Relaxed structures: TaCo2Al

In TaCo2Al, one Ta atom in 8 was replaced by Ca, In or Sb. All runs used one cell of 32 atoms, in which the atoms and the lattice relaxed.

Ca substituting for Ta in TaCo2Al (Fm-3m), 1 in 8, spin-polarized, relaxed in r2SCAN:
{"group": "Fm-3m", "cell": {"a": 11.89}, "sites": [["Al", "8c", 0.25, 0.25, 0.25], ["Al", "24e", 0, 0, 0.2515], ["Ca", "4a", 0, 0, 0], ["Co", "32f", 0.125, 0.125, 0.375], ["Co", "32f", 0.1309, 0.1309, 0.1309], ["Ta", "4b", 0, 0, 0.5], ["Ta", "24d", 0, 0.25, 0.25]]}

Ca substituting for Ta in TaCo2Al (Fm-3m), 1 in 8, spin-polarized, relaxed in PBEsol:
{"group": "Fm-3m", "cell": {"a": 11.822}, "sites": [["Al", "8c", 0.25, 0.25, 0.25], ["Al", "24e", 0, 0, 0.2512], ["Ca", "4a", 0, 0, 0], ["Co", "32f", 0.1248, 0.1248, 0.3752], ["Co", "32f", 0.1311, 0.1311, 0.1311], ["Ta", "4b", 0, 0, 0.5], ["Ta", "24d", 0, 0.25, 0.25]]}

Ca substituting for Ta in TaCo2Al (Fm-3m), 1 in 8, spin-polarized, relaxed in r2SCAN+rVV10:
{"group": "Fm-3m", "cell": {"a": 11.859}, "sites": [["Al", "8c", 0.25, 0.25, 0.25], ["Al", "24e", 0, 0, 0.2514], ["Ca", "4a", 0, 0, 0], ["Co", "32f", 0.125, 0.125, 0.375], ["Co", "32f", 0.1308, 0.1308, 0.1308], ["Ta", "4b", 0, 0, 0.5], ["Ta", "24d", 0, 0.25, 0.25]]}

In substituting for Ta in TaCo2Al (Fm-3m), 1 in 8, spin-polarized, relaxed in r2SCAN:
{"group": "Fm-3m", "cell": {"a": 11.852}, "sites": [["Al", "8c", 0.25, 0.25, 0.25], ["Al", "24e", 0, 0, 0.2509], ["Co", "32f", 0.1249, 0.1249, 0.3751], ["Co", "32f", 0.1281, 0.1281, 0.1281], ["In", "4a", 0, 0, 0], ["Ta", "4b", 0, 0, 0.5], ["Ta", "24d", 0, 0.25, 0.25]]}

In substituting for Ta in TaCo2Al (Fm-3m), 1 in 8, spin-polarized, relaxed in PBEsol:
{"group": "Fm-3m", "cell": {"a": 11.787}, "sites": [["Al", "8c", 0.25, 0.25, 0.25], ["Al", "24e", 0, 0, 0.251], ["Co", "32f", 0.1248, 0.1248, 0.3752], ["Co", "32f", 0.1282, 0.1282, 0.1282], ["In", "4a", 0, 0, 0], ["Ta", "4b", 0, 0, 0.5], ["Ta", "24d", 0, 0.25, 0.25]]}

In substituting for Ta in TaCo2Al (Fm-3m), 1 in 8, spin-polarized, relaxed in r2SCAN+rVV10:
{"group": "Fm-3m", "cell": {"a": 11.822}, "sites": [["Al", "8c", 0.25, 0.25, 0.25], ["Al", "24e", 0, 0, 0.2508], ["Co", "32f", 0.1249, 0.1249, 0.3751], ["Co", "32f", 0.1281, 0.1281, 0.1281], ["In", "4a", 0, 0, 0], ["Ta", "4b", 0, 0, 0.5], ["Ta", "24d", 0, 0.25, 0.25]]}

Sb substituting for Ta in TaCo2Al (Fm-3m), 1 in 8, spin-polarized, relaxed in r2SCAN:
{"group": "Fm-3m", "cell": {"a": 11.861}, "sites": [["Al", "8c", 0.25, 0.25, 0.25], ["Al", "24e", 0, 0, 0.2534], ["Co", "32f", 0.1251, 0.1251, 0.3749], ["Co", "32f", 0.1257, 0.1257, 0.1257], ["Sb", "4a", 0, 0, 0], ["Ta", "4b", 0, 0, 0.5], ["Ta", "24d", 0, 0.25, 0.25]]}

Sb substituting for Ta in TaCo2Al (Fm-3m), 1 in 8, spin-polarized, relaxed in PBEsol:
{"group": "Fm-3m", "cell": {"a": 11.79}, "sites": [["Al", "8c", 0.25, 0.25, 0.25], ["Al", "24e", 0, 0, 0.2538], ["Co", "32f", 0.125, 0.125, 0.375], ["Co", "32f", 0.1258, 0.1258, 0.1258], ["Sb", "4a", 0, 0, 0], ["Ta", "4b", 0, 0, 0.5], ["Ta", "24d", 0, 0.25, 0.25]]}

Sb substituting for Ta in TaCo2Al (Fm-3m), 1 in 8, spin-polarized, relaxed in r2SCAN+rVV10:
{"group": "Fm-3m", "cell": {"a": 11.831}, "sites": [["Al", "8c", 0.25, 0.25, 0.25], ["Al", "24e", 0, 0, 0.2533], ["Co", "32f", 0.1251, 0.1251, 0.3749], ["Co", "32f", 0.1256, 0.1256, 0.1256], ["Sb", "4a", 0, 0, 0], ["Ta", "4b", 0, 0, 0.5], ["Ta", "24d", 0, 0.25, 0.25]]}
